Ba2AgPd3Al4 (P-4m2)

This crystal was built from Sr2PtPd3Al4 (P-4m2) by replacing Pt by Ag, then replacing Sr by Ba.

Method
The geometry is from r2SCAN (VASP, 520 eV cutoff) under symmetry constraints. Single-point runs followed with the hybrid HSE06 (VASP). Values from PBEsol (VASP) and the machine-learned potential PET-OMAD-S follow a separate relaxation.

Computing times, on virtual CPUs of a shared AMD EPYC server
Method | k-points | One run
r2SCAN (VASP) | 7×7×3 | not given
r2SCAN (GPAW) | 7×7×3 | 5 min on 8 CPUs
PBEsol (VASP) | 7×7×3 | not given
revTPSS (VASP) | 7×7×3 | not given
HSE06 (VASP) | 8×8×4 | not given
PET-OMAD-S | n/a | under 1 s on 1 CPU
One run is the wall time to compute the 10-atom cell from scratch, at fixed geometry with those k-points, plus any analysis of its bands, orbitals and charges, which differs between methods. HSE06 (VASP) takes its exact exchange from every second k-point along each axis.

HSE06 tends to make a metal's bands too wide and its moments too large, so a GGA is often nearer to measurement. The density of states is a broadened average over interpolated bands, and can be 20% or more from the value at the Fermi level itself.

Structure
{"space_group": "P-4m2 (No. 115)", "abc_angstrom": [4.529, 4.529, 10.719], "angles": [90, 90, 90], "sites": [["Al", "1c", 0.5, 0.5, 0.5], ["Al", "1d", 0, 0, 0.5], ["Al", "2g", 0, 0.5, 0.1162], ["Ba", "2g", 0.5, 0, 0.2484], ["Pd", "1a", 0, 0, 0], ["Pd", "2g", 0, 0.5, 0.3797], ["Ag", "1b", 0.5, 0.5, 0]]}

Properties
Property | r2SCAN | HSE06 | PBEsol | PET-OMAD-S
Formation energy (eV/atom) | −0.564 | n/a | −0.550 | −0.534
Volume per atom (Å³) | 21.99 | n/a | 21.22 | 21.26
Bulk modulus (GPa) | n/a | n/a | n/a | 71
Density of states at E_F (states/eV per atom) | 0.58 | 0.47 | 0.65 | n/a

It has no band gap in r2SCAN. It has none in HSE06 either.

Stability
At 0 K, PET-OMAD-S finds no imaginary vibration in a supercell of 40 atoms.